Computed properties of Pb4MgSe4Te (R3m)

This crystal was modelled from Pb4SnSe4Te (R3m; itself made from Pb4SnS4Te by substitution) by replacing Sn by Mg.

How was it computed?
VASP relaxed the cell in PBEsol, with PBE PAW potentials (Mg, Se, Te, Pb_d), a 500 eV cutoff, Gaussian smearing of 0.02 eV. That geometry also served for the hybrid HSE06 (VASP). A copy was also relaxed with the machine-learned potential PET-OMAD-S.

Computing times, on virtual CPUs of a shared Intel Xeon server
Method | k-points | One run
PBEsol (VASP) | 6×6×6 | 4 min on 1 CPU
LAK (VASP) | 6×6×6 | 38 min on 4 CPUs
HSE06 (VASP) | 3×3×3 | 4.9 min on 16 CPUs
PET-OMAD-S | n/a | under 1 s on 1 CPU
One run is the wall time to compute the 10-atom cell from scratch, at fixed geometry with those k-points, plus any analysis of its bands, orbitals and charges, which differs between methods.

Spin-orbit coupling is left out of the properties listed below, though the crystal holds Pb and Te.

Where are the atoms?
The crystal is trigonal (R3m). Its primitive cell in extended XYZ format, in Å:
10
Lattice="2.1389 -3.7047 0 4.2778 0 0 -2.1389 1.2349 17.5517" pbc="T T T"
Se 4.278 -2.47 1.77
Se 0 0 5.321
Se 2.139 -1.235 8.878
Se 4.278 -2.47 12.502
Mg 2.139 -1.235 13.836
Te 0 0 15.52
Pb 4.278 -2.47 17.525
Pb 2.139 -1.235 3.508
Pb 4.278 -2.47 7.063
Pb 0 0 10.613

Mg has 3 Se at 2.81 and 3 Te at 2.99 Å.

What does the calculation predict?
Band gap (eV): PBEsol gives 0.25, HSE06 gives 0.73
Formation energy (eV/atom): PBEsol gives −0.608, PET-OMAD-S gives −0.604
Volume per atom (Å³): PBEsol gives 27.82, PET-OMAD-S gives 27.80
Bulk modulus (GPa): PET-OMAD-S gives 47

The PBEsol gap is so narrow that the bands may be crossed or inverted. The tight-binding model GFN1-xTB disagrees on the bulk modulus, giving 75 GPa.

What is known of its stability?
At 0 K, PET-OMAD-S finds no imaginary vibration in a supercell of 40 atoms.